Monoclinic Hf4TaMo3Ge4 from first principles

Hf4TaMo3Ge4 was derived from HfMoGe (Pnma) by replacing 25% of the Mo by Ta in an ordered pattern.

How was it computed?
The geometry is from r2SCAN (VASP, 500 eV cutoff) under symmetry constraints. Values from the machine-learned potential MACE-MPA-0 and BEEF-vdW (VASP) follow a separate relaxation.

Computing times, on virtual CPUs of a shared Intel Xeon server
Method | k-points | One run
r2SCAN (VASP) | 5×9×4 | 3.9 min on 6 CPUs
BEEF-vdW (VASP) | 5×9×4 | 2.3 min on 8 CPUs
MACE-MPA-0 | n/a | under 1 s on 1 CPU
One run is the wall time to compute the 12-atom cell from scratch, at fixed geometry with those k-points, plus any analysis of its bands, orbitals and charges, which differs between methods.

BEEF-vdW is a GGA with nonlocal correlation for dispersion forces, fitted with surface chemistry in mind. The density of states is a broadened average over interpolated bands, and can be 20% or more from the value at the Fermi level itself.

What does the calculation predict?
Property | Method and value
Formation energy (eV/atom) | r2SCAN gives −0.635, MACE-MPA-0 gives −0.568, BEEF-vdW gives −0.544
Volume per atom (Å³) | r2SCAN gives 17.27, MACE-MPA-0 gives 17.33, BEEF-vdW gives 17.56
Bulk modulus (GPa) | MACE-MPA-0 gives 186
Density of states within 0.4 eV of E_F (states/eV per atom) | r2SCAN gives 0.33, BEEF-vdW gives 0.38

It has no band gap in r2SCAN, and the states at the Fermi level are mainly Mo d and Hf d.

What is known of its stability?
At 0 K, MACE-MPA-0 finds no imaginary vibration in a supercell of 48 atoms. Its r2SCAN energy of mixing from HfMoGe and HfTaGe in the Pnma structure is −24 meV/atom.

Where are the atoms?
The crystal is monoclinic (Pm). Its primitive cell in fractional coordinates:
a, b, c = 6.98, 3.547, 8.369 Å; α, β, γ = 90°, 90.25°, 90°
Ge 0.7527 0.25 0.362
Ge 0.2483 0.75 0.6389
Ge 0.7489 0.75 0.8569
Ge 0.2503 0.25 0.1405
Ta 0.6278 0.25 0.0599
Mo 0.3653 0.75 0.9388
Mo 0.8702 0.75 0.5608
Mo 0.1317 0.25 0.4395
Hf 0.5505 0.25 0.6639
Hf 0.4506 0.75 0.3353
Hf 0.956 0.75 0.1691
Hf 0.0478 0.25 0.8343